ScZr4Tl (Cmmm)

This crystal was built from ScZr4In (Cmmm) by replacing In by Mg, then replacing Mg by Tl.

Structure relaxed by r2SCAN in a DFT program. Relaxed separately: the hybrid HSE06, PBEsol and the hybrid HSE12s.

Computing times, on virtual CPUs of a shared Intel Xeon server
Method | k-points | One run
r2SCAN | 9×9×9 | 3.5 min on 1 CPU
PBEsol | 9×9×9 | 2.4 min on 1 CPU
r2SCAN+rVV10 | 9×9×9 | 2.9 min on 1 CPU
HSE06 | 7×7×7 | 96 s on 6 CPUs
HSE12s | 7×7×7 | 90 s on 6 CPUs
One run is the wall time to compute the 6-atom cell from scratch, at fixed geometry with those k-points, plus any analysis of its bands, orbitals and charges, which differs between methods.

HSE06 tends to make a metal's bands too wide and its moments too large, so a GGA is often nearer to measurement. HSE12s tends to make a metal's bands too wide and its moments too large, so a GGA is often nearer to measurement. HSE12s is a refit of the screened hybrid HSE06, with more exact exchange of half the range. The density of states is a broadened average over interpolated bands, and can be 20% or more from the value at the Fermi level itself.

data_ScZr4Tl
_symmetry_space_group_name_H-M 'Cmmm'
_symmetry_Int_Tables_number 65
_cell_length_a 4.441
_cell_length_b 14.544
_cell_length_c 4.286
_cell_angle_alpha 90
_cell_angle_beta 90
_cell_angle_gamma 90
loop_
_atom_site_label
_atom_site_fract_x
_atom_site_fract_y
_atom_site_fract_z
Sc1 0 0 0
Zr1 0 0.332 0
Zr2 0 0.174 0.5
Tl1 0 0.5 0.5

Property | r2SCAN | HSE06 | PBEsol | HSE12s
Formation energy (eV/atom) | −0.135 | −0.136 | −0.139 | n/a
Volume per atom (Å³) | 23.07 | 23.25 | 22.10 | 23.36
Bulk modulus (GPa) | n/a | 83 | 88 | n/a
Density of states at E_F (states/eV per atom) | 0.96 | 0.51 | 1.10 | 0.57
Shear modulus (GPa) | n/a | 45 | 32 | n/a
Debye temperature from elasticity (K) | n/a | 289 | 245 | n/a
Highest phonon at Γ (cm⁻¹) | 207 | 219 | 201 | n/a

It has no band gap in r2SCAN, and the states at the Fermi level are mainly Zr d and Sc d. It has none in HSE06 or HSE12s either. The machine-learned potential PET-OMat-S has no result, as it relaxes the parent to another structure.

At 0 K, r2SCAN finds no imaginary vibration at the zone centre.